Computed properties of BaCdSeTe (R3m)

This crystal was derived from BaSrSeTe (R3m) by replacing Sr by Cd.

VASP relaxed the cell in HSE06, with PBE PAW potentials (Se, Cd, Te_GW, Ba_sv_GW), a 520 eV cutoff, Gaussian smearing of 0.02 eV, 25% exact exchange screened at 0.2 1/Å, and energies, forces and stresses corrected to twice the k-points along each axis by r2SCAN's change. That geometry also served for GLLB-SC (GPAW). A copy was also relaxed with r2SCAN (VASP) and the machine-learned potential PET-MAD-S 1.6.

Computing times, on virtual CPUs of a shared AMD EPYC server
Method | k-points | One run
HSE06 (VASP) | 4×4×4 | not given
r2SCAN (VASP) | 8×8×8 | not given
GLLB-SC (GPAW) | 8×8×8 | 4.8 min on 2 CPUs
TASK (GPAW) | 8×8×8 | 8.5 min on 2 CPUs
PET-MAD-S 1.6 | n/a | under 1 s on 1 CPU
One run is the wall time to compute the 4-atom cell from scratch, at fixed geometry with those k-points, plus any analysis of its bands, orbitals and charges, which differs between methods. Semilocal runs correct the energies, forces and stresses of HSE06 (VASP) for a coarse k-mesh, and a single run's time leaves them out.

A machine-learned potential finds that this structure, once disturbed, distorts and gains at least 80 meV per atom. Spin-orbit coupling is left out of the properties listed below, though the crystal holds Te. The HSE06 k-mesh is coarse, which can put its gap about 0.05 eV off.

The crystal is trigonal (R3m). Its primitive cell in POSCAR format:
BaCdSeTe
1.0
2.2726 3.9362 0
-2.2726 3.9362 0
0 -2.6241 7.2039
Se Cd Te Ba
1 1 1 1
Direct
0.2461 0.2461 0.7384
0.5059 0.5059 0.5177
0.7714 0.7714 0.3141
0.9968 0.9968 0.9904

Ba has 3 Se at 3.19 and 3 Te at 3.51 Å; Cd has 3 Se at 3.07 and 3 Te at 3.01 Å.

At 0 K, PET-MAD-S 1.6 finds it unstable against strain.

Property | HSE06 | r2SCAN | PET-MAD-S 1.6 | GLLB-SC
Band gap (eV) | 1.92 | 1.62 | n/a | 2.24
Formation energy (eV/atom) | −1.256 | −1.304 | −1.342 | n/a
Volume per atom (Å³) | 32.22 | 32.41 | 31.87 | n/a
Harmonic-mean electron mass (m_e) | n/a | 0.164 | n/a | n/a

In HSE06 the gap is nearly direct. Local-orbital LDA in the program SIESTA disagrees on the band gap, giving 0.94 eV.